Relaxed structures: LaVO3

In LaVO3, one O atom in 24 (5-fold site) was replaced by P or Cl. All runs used one cell of 40 atoms, in which the atoms and the lattice relaxed.

LaVO3 (Pnma), spin-polarized, not the ground state, relaxed in CAM-B3LYP (doubtful: the cells may differ in a second way, such as a distortion that only some of them made, so their differences needn't come from the stated change):
{"group": "Pnma", "cell": {"a": 5.525, "b": 7.97, "c": 5.559}, "sites": [["La", "4c", 0.0324, 0.75, 0.4959], ["O", "4c", 0.0167, 0.25, 0.0774], ["O", "8d", 0.2158, 0.0422, 0.7169], ["V", "4a", 0, 0, 0]]}

P substituting for O (5-fold site) in LaVO3 (Pnma), 1 in 24, spin-polarized, not the ground state, relaxed in r2SCAN (doubtful: the cells may differ in a second way, such as a distortion that only some of them made, so their differences needn't come from the stated change):
40
Lattice="-5.5864 -0.0174 -5.5318 5.7324 -0.0016 -5.6791 -0.0111 -7.8574 -0.0136" pbc="T T T"
O 0.166 -1.981 -10.849
O -1.117 -7.631 -9.644
O -1.186 -4.233 -9.621
La 0.293 -5.989 -8.487
La -0.286 -1.863 -8.398
V -2.753 -3.966 -8.348
O 2.913 -5.974 -8.122
O -2.82 -5.945 -7.93
P 1.415 -3.684 -7.168
O 1.261 -0.305 -7.216
O 4.341 -3.703 -6.991
O 4.121 -0.265 -6.884
O -1.572 -3.547 -6.793
O -1.596 -0.351 -6.802
O -0.17 -5.958 -6.075
V 5.718 -7.853 -5.693
La 3.045 -5.821 -5.649
La -2.963 -1.976 -5.604
La 2.787 -1.78 -5.613
V 0.057 -0.012 -5.601
La -2.594 -5.959 -5.542
V -5.573 -3.941 -5.533
V -0.004 -3.941 -5.538
O 0.172 -1.936 -5.096
O 1.714 -7.524 -4.467
O -3.963 -4.221 -4.424
O -3.973 -7.638 -4.344
O 1.536 -4.376 -4.237
O -1.188 -4.339 -4.075
O -1.117 -7.542 -4.025
O -2.47 -1.97 -3.28
O 2.839 -1.92 -3.235
V -2.657 -3.94 -2.877
V 2.805 -7.81 -2.844
La 0.198 -5.912 -2.786
La -0.065 -1.948 -2.76
V -2.751 -0.036 -2.798
O 1.296 -3.624 -1.572
O 1.183 -0.218 -1.582
O -0.077 -5.896 -0.307

P substituting for O (5-fold site) in LaVO3 (Pnma), 1 in 24, spin-polarized, not the ground state, relaxed in PBEsol:
40
Lattice="-5.5068 -0.0008 -5.4802 5.6651 -0.0173 -5.6405 0.0113 -7.7567 -0.0126" pbc="T T T"
O 0.238 -1.943 -10.772
O -1.142 -7.543 -9.608
O -1.101 -4.117 -9.544
La 0.282 -5.907 -8.406
La -0.233 -1.834 -8.382
V -2.689 -3.909 -8.266
O 2.927 -5.878 -8.039
O -2.668 -5.833 -7.923
P 1.379 -3.636 -7.124
O 1.339 -0.314 -7.14
O 4.231 -3.563 -6.89
O 4.162 -0.292 -6.888
O -1.476 -0.335 -6.784
O -1.572 -3.586 -6.658
O -0.095 -5.872 -5.996
La 2.996 -5.724 -5.61
La -2.889 -1.936 -5.56
La 2.793 -1.791 -5.599
V 0.07 -0.031 -5.552
La -2.521 -5.854 -5.503
V -5.477 -3.877 -5.477
V 0.003 -3.872 -5.471
O 0.083 -1.946 -5.064
O 1.638 -7.448 -4.405
O -3.842 -4.17 -4.394
O -3.975 -7.496 -4.264
O 1.542 -4.298 -4.233
O -1.154 -7.445 -4.021
O -1.129 -4.292 -3.974
O -2.463 -1.948 -3.255
O 2.788 -1.95 -3.183
V -2.63 -3.872 -2.851
V 2.804 -7.731 -2.835
La 0.218 -5.856 -2.766
V -2.722 -0.021 -2.773
La -0.065 -1.941 -2.707
O 1.251 -3.652 -1.567
O 1.253 -0.208 -1.56
O -0.102 -5.805 -0.322
V 0.01 -7.734 -0.02

P substituting for O (5-fold site) in LaVO3 (Pnma), 1 in 24, spin-polarized, not the ground state, relaxed in HSE06 (doubtful: the cells may differ in a second way, such as a distortion that only some of them made, so their differences needn't come from the stated change):
40
Lattice="-5.5904 -0.0287 -5.4999 5.7711 -0.0175 -5.6813 -0.0082 -7.8419 -0.0326" pbc="T T T"
O 0.187 -1.994 -10.772
O -1.089 -7.588 -9.615
O -1.148 -4.269 -9.591
La 0.344 -5.994 -8.485
La -0.278 -1.854 -8.371
O 2.939 -5.958 -8.122
O -2.861 -5.954 -7.881
P 1.43 -3.688 -7.156
O 1.273 -0.32 -7.209
O 4.354 -3.719 -7.017
O 4.141 -0.291 -6.861
O -1.6 -0.372 -6.76
O -1.554 -3.548 -6.746
O -0.158 -5.946 -6.083
V 5.754 -7.85 -5.711
V 0.062 -7.862 -5.62
La 3.108 -5.806 -5.634
La -2.995 -1.986 -5.607
La 2.781 -1.774 -5.606
La -2.56 -5.959 -5.531
V -5.577 -3.937 -5.509
V 0.02 -3.938 -5.548
O 0.201 -1.968 -5.086
O 1.755 -7.517 -4.499
O -3.961 -7.611 -4.356
O -3.92 -4.249 -4.401
O 1.571 -4.391 -4.255
O -1.105 -4.327 -4.1
O -1.096 -7.545 -4.013
O -2.495 -2.002 -3.273
O 2.898 -1.922 -3.258
V 2.823 -7.803 -2.86
V -2.64 -3.972 -2.889
La 0.234 -5.924 -2.795
V 2.846 -3.946 -2.822
La -0.084 -1.958 -2.757
V -2.753 -0.047 -2.78
O 1.302 -3.59 -1.58
O 1.184 -0.283 -1.597
O -0.073 -5.895 -0.371

P substituting for O (5-fold site) in LaVO3 (Pnma), 1 in 24, spin-polarized, not the ground state, relaxed in CAM-B3LYP (doubtful: the cells may differ in a second way, such as a distortion that only some of them made, so their differences needn't come from the stated change):
40
Lattice="-5.6331 -0.0209 -5.5291 5.8004 -0.0259 -5.6966 0.003 -7.8755 -0.0328" pbc="T T T"
O 0.195 -2.005 -10.814
O -1.096 -7.629 -9.658
O -1.152 -4.296 -9.616
La 0.346 -6.039 -8.524
La -0.31 -1.873 -8.412
O 2.959 -5.99 -8.145
O -2.867 -5.977 -7.92
P 1.413 -3.709 -7.194
O 1.263 -0.331 -7.242
O 4.352 -3.729 -7.005
O 4.154 -0.308 -6.882
O -1.583 -3.574 -6.756
O -1.618 -0.374 -6.794
O -0.15 -5.974 -6.109
V 5.796 -7.891 -5.734
V 0.063 -7.892 -5.644
La -2.555 -5.972 -5.555
La 3.146 -5.834 -5.65
V 0.024 -3.934 -5.588
La -3.03 -1.989 -5.621
La 2.777 -1.79 -5.628
V -5.611 -3.949 -5.538
O 0.189 -1.976 -5.106
O 1.766 -7.544 -4.508
O -3.977 -7.633 -4.381
O -3.932 -4.267 -4.432
O 1.608 -4.38 -4.286
O -1.083 -4.344 -4.101
O -1.094 -7.574 -4.029
O -2.52 -2.007 -3.281
O 2.906 -1.932 -3.269
V 2.845 -7.84 -2.866
V -2.648 -3.994 -2.901
La 0.262 -5.939 -2.822
V 2.863 -3.965 -2.829
La -0.101 -1.964 -2.764
V -2.773 -0.041 -2.795
O 1.303 -3.609 -1.597
O 1.186 -0.284 -1.605
O -0.079 -5.921 -0.378

Cl substituting for O (5-fold site) in LaVO3 (Pnma), 1 in 24, spin-polarized, not the ground state, relaxed in r2SCAN (doubtful: the cells may differ in a second way, such as a distortion that only some of them made, so their differences needn't come from the stated change):
40
Lattice="-5.653 0.0056 -5.5435 5.7594 -0.0481 -5.65 0.0377 -7.8336 -0.0298" pbc="T T T"
V 0.128 -3.958 -11.19
O 0.182 -2 -10.844
O -1.173 -7.626 -9.63
O -1.038 -4.192 -9.545
La 0.33 -6.002 -8.554
V -2.772 -3.946 -8.35
La -0.36 -1.793 -8.444
O 2.817 -5.978 -8.006
O -2.783 -5.889 -8.002
Cl 1.297 -3.604 -7.304
O 1.261 -0.432 -7.264
O 4.153 -0.316 -6.854
O 4.112 -3.623 -6.814
O -1.658 -3.629 -6.71
O -1.596 -0.333 -6.738
O -0.007 -5.922 -6.106
V 0.095 -7.85 -5.63
La -2.51 -5.945 -5.56
La 3.133 -5.84 -5.622
La -3.028 -1.996 -5.605
La 2.746 -1.84 -5.61
V -0.019 -3.954 -5.456
O 0.162 -1.954 -5.126
O 1.726 -7.526 -4.514
O -4.012 -7.577 -4.38
O -3.904 -4.29 -4.418
O 1.74 -4.261 -4.411
O -1.115 -7.442 -4.001
O -1.081 -4.355 -3.933
O -2.521 -1.959 -3.295
O 2.857 -1.966 -3.189
V -2.589 -3.983 -2.912
V 2.861 -7.817 -2.838
La 0.323 -5.943 -2.802
V -2.808 -0.021 -2.795
La -0.14 -1.94 -2.745
O 1.166 -3.678 -1.632
O 1.238 -0.233 -1.63
O -0.085 -5.864 -0.338
V 0.032 -7.828 -0.048

Cl substituting for O (5-fold site) in LaVO3 (Pnma), 1 in 24, spin-polarized, not the ground state, relaxed in PBEsol:
40
Lattice="-5.565 0.0206 -5.4921 5.6555 -0.0393 -5.583 0.0415 -7.8012 -0.0129" pbc="T T T"
V 0.119 -3.92 -11.065
O 0.164 -1.959 -10.733
O -1.16 -7.553 -9.553
O -1.076 -4.145 -9.44
La 0.293 -5.941 -8.446
La -0.339 -1.748 -8.392
V -2.717 -3.905 -8.251
O 2.762 -5.912 -7.923
O -2.751 -5.843 -7.898
Cl 1.258 -3.55 -7.217
O 1.266 -0.377 -7.135
O 4.084 -0.306 -6.796
O 4.068 -3.633 -6.736
O -1.558 -0.302 -6.721
O -1.599 -3.607 -6.61
O -0.011 -5.863 -6.023
La -2.976 -1.96 -5.551
La -2.485 -5.898 -5.505
La 3.064 -5.82 -5.549
La 2.709 -1.825 -5.528
V 0.045 -0.016 -5.536
V -0.018 -3.926 -5.382
O 0.167 -1.965 -5.065
O 1.675 -7.497 -4.388
O -3.865 -4.222 -4.379
O 1.68 -4.245 -4.356
O -3.975 -7.533 -4.305
O -1.132 -7.449 -3.983
O -1.061 -4.359 -3.892
O -2.5 -1.978 -3.243
O 2.819 -1.955 -3.148
V -2.571 -3.961 -2.864
V 2.819 -7.784 -2.79
V -2.766 -0.017 -2.774
La 0.32 -5.913 -2.744
La -0.127 -1.94 -2.698
O 1.199 -3.658 -1.61
O 1.213 -0.245 -1.576
O -0.087 -5.844 -0.334
V 0.037 -7.787 -0.04

Cl substituting for O (5-fold site) in LaVO3 (Pnma), 1 in 24, spin-polarized, not the ground state, relaxed in HSE06 (doubtful: the cells may differ in a second way, such as a distortion that only some of them made, so their differences needn't come from the stated change):
40
Lattice="-5.6923 0.006 -5.5383 5.7593 -0.0519 -5.6038 0.0405 -7.85 -0.0319" pbc="T T T"
V 0.089 -3.966 -11.142
O 0.152 -1.993 -10.757
O -1.188 -7.618 -9.561
O -1.068 -4.233 -9.515
La 0.322 -6.018 -8.517
La -0.435 -1.811 -8.377
V -2.812 -3.957 -8.324
O 2.813 -6.008 -7.962
O -2.846 -5.907 -7.92
Cl 1.264 -3.604 -7.293
O 1.244 -0.427 -7.243
O 4.078 -3.643 -6.77
O 4.143 -0.346 -6.763
O -1.71 -3.581 -6.723
O -1.655 -0.363 -6.724
O -0.062 -5.974 -6.117
V 0.08 -7.867 -5.612
La 3.157 -5.864 -5.586
La -3.086 -1.994 -5.584
La 2.708 -1.869 -5.585
La -2.503 -5.938 -5.528
V -0.025 -3.961 -5.451
O 0.199 -1.918 -5.068
O 1.746 -7.508 -4.475
O -4.044 -7.558 -4.412
O -3.91 -4.269 -4.406
O 1.763 -4.307 -4.368
O -1.127 -7.479 -3.983
O -1.125 -4.424 -3.891
O -2.543 -1.948 -3.282
O 2.868 -1.964 -3.21
V -2.6 -3.991 -2.901
V 2.864 -7.833 -2.815
La 0.357 -5.952 -2.828
V -2.828 -0.024 -2.79
La -0.157 -1.942 -2.74
O 1.156 -3.66 -1.617
O 1.22 -0.268 -1.639
O -0.093 -5.887 -0.374
V 0.031 -7.841 -0.051

Cl substituting for O (5-fold site) in LaVO3 (Pnma), 1 in 24, spin-polarized, not the ground state, relaxed in CAM-B3LYP (doubtful: the cells may differ in a second way, such as a distortion that only some of them made, so their differences needn't come from the stated change):
40
Lattice="-5.7232 0.0052 -5.5765 5.7745 -0.0472 -5.6261 0.0366 -7.8953 -0.0291" pbc="T T T"
V 0.072 -3.984 -11.204
O 0.136 -2.003 -10.812
O -1.198 -7.653 -9.604
O -1.094 -4.259 -9.569
La 0.311 -6.057 -8.558
V -2.836 -3.977 -8.373
La -0.452 -1.823 -8.424
O 2.813 -6.038 -8.003
O -2.884 -5.948 -7.956
Cl 1.253 -3.624 -7.332
O 1.247 -0.421 -7.28
O 4.082 -3.669 -6.803
O -1.732 -3.589 -6.775
O -1.673 -0.366 -6.769
O 4.147 -0.344 -6.781
O -0.083 -6.018 -6.15
V 0.067 -7.913 -5.637
La -2.526 -5.967 -5.566
La 3.162 -5.901 -5.61
La -3.111 -1.998 -5.614
La 2.71 -1.883 -5.605
V -0.037 -3.98 -5.479
O 0.201 -1.918 -5.091
O -4.071 -7.6 -4.452
O 1.746 -7.547 -4.489
O -3.925 -4.279 -4.438
O 1.766 -4.336 -4.376
O -1.15 -7.53 -4.004
O -1.14 -4.453 -3.901
O -2.564 -1.959 -3.298
O 2.886 -1.965 -3.233
V -2.618 -4.016 -2.918
V 2.867 -7.874 -2.823
La 0.352 -5.98 -2.843
La -0.168 -1.949 -2.755
V -2.842 -0.023 -2.807
O 1.212 -0.274 -1.652
O 1.162 -3.675 -1.623
O -0.098 -5.919 -0.38
V 0.028 -7.884 -0.05
